Magnetic moments of Cs2RbCrO3 (P21/c)

The starting structure is that of Cs3InO3 (P21/c), with In replaced by Cr, and the Cs on one of its sites replaced by Rb.

Method
VASP relaxed the atoms and the lattice in PBE+U, with PBE PAW potentials (O, Cr_pv, Rb_sv, Cs_sv), a 520 eV cutoff, Gaussian smearing of 0.05 eV, U = 3.7 eV on Cr d and 3×3×2 k-points along the computed cell's own vectors. r2SCAN was run once at that geometry, with no U, from the same starting spins. Its potential for Cr has the 3p shell in the core. The spins are collinear and spin–orbit coupling is left out, so no moment has an orbital part. An atom's moment is the part within a sphere round it, so the atoms' moments needn't add up to the cell's. In a test, such moments on V to Ni lay typically 0.2 to 0.4 μB from measured ordered moments. In a test, a search of spin orders like the one below ended with antiparallel spins for three in four known antiferromagnets, and with parallel ones for seven in eight ferromagnets.

Computing times, on virtual CPUs of a shared Intel Xeon server
Method | k-points | Work | Runs | Total CPU time
PBE+U (VASP) | 3×3×2 | 1 cell of 28 atoms, relaxed | 10 | 9.8 h
r2SCAN (VASP) | 3×3×2 | 1 cell of 28 atoms, fixed geometry | 1 | 1.7 h
A total includes any relaxation, mostly from another method's geometry, and further runs for band edges, spin states, other properties or references, whose cells and meshes can differ.

The PBE+U formation energy is against the pure elements, each relaxed by the same method but with no U on Cr. It includes the fitted corrections of Wang et al. (2021) that the Materials Project uses: −0.687 eV for each O and −1.999 eV for each Cr. In a test on known compounds, such values lay typically 0.05 eV per atom from measured enthalpies, and over 0.18 in one case of ten. It doesn't show whether the crystal is stable against other compounds.

Results
Property | Method and value
Net spin moment of the 28-atom cell | PBE+U gives 12.00 μB, r2SCAN gives 11.99 μB
Formation energy | PBE+U gives −1.669 eV/atom
Volume | PBE+U gives 23.47 Å³ per atom

In PBE+U the state given has parallel spins, and a gap at the computed k-points. Its spins started with sizes of 4 μB on Cr. The crystal was first relaxed from a start with parallel spins, and two other patterns of signs were then tried at that geometry. The first state is the one given. The nearest other had antiparallel spins that cancel, and lay within 1 meV per atom of Cr of it, above or below. So small a difference leaves the true order open. The relaxation kept the symmetry of the atoms and their starting spins. Any distortions of under 0.02 Å were then averaged out.

Structure
The crystal is monoclinic (P21/c). Its 28-atom cell in POSCAR format:
Cs2RbCrO3
1.0
7.7137 0 0.0032
0 7.2556 0
-1.0521 0 11.7429
O Cr Rb Cs
12 4 4 8
Direct
0.2786 0.466 0.6857
0.2593 0.6816 0.032
0.9073 0.9976 0.0909
0.2593 0.8184 0.532
0.2786 0.034 0.1857
0.0927 0.0024 0.9091
0.7214 0.534 0.3143
0.7214 0.966 0.8143
0.7407 0.3184 0.968
0.7407 0.1816 0.468
0.9073 0.5024 0.5909
0.0927 0.4976 0.4091
0.1576 0.9111 0.0633
0.1576 0.5889 0.5633
0.8424 0.0889 0.9367
0.8424 0.4111 0.4367
0.6253 0.3105 0.6849
0.3747 0.8105 0.8151
0.6253 0.1895 0.1849
0.3747 0.6895 0.3151
0.3512 0.315 0.9215
0.0513 0.1209 0.6612
0.6488 0.685 0.0785
0.0513 0.3791 0.1612
0.3512 0.185 0.4215
0.9487 0.8791 0.3388
0.9487 0.6209 0.8388
0.6488 0.815 0.5785

Spin moments in μB, in the same order of atoms:
PBE+U: −0.04 −0.04 −0.02 −0.04 −0.04 −0.02 −0.04 −0.04 −0.04 −0.04 −0.02 −0.02 2.89 2.89 2.89 2.89 0.00 0.00 0.00 0.00 0.00 0.01 0.00 0.01 0.00 0.01 0.01 0.00
r2SCAN: −0.01 −0.02 0.02 −0.02 −0.01 0.02 −0.01 −0.01 −0.02 −0.02 0.02 0.02 2.77 2.77 2.77 2.77 0.00 0.00 0.00 0.00 0.00 0.01 0.00 0.01 0.00 0.01 0.01 0.00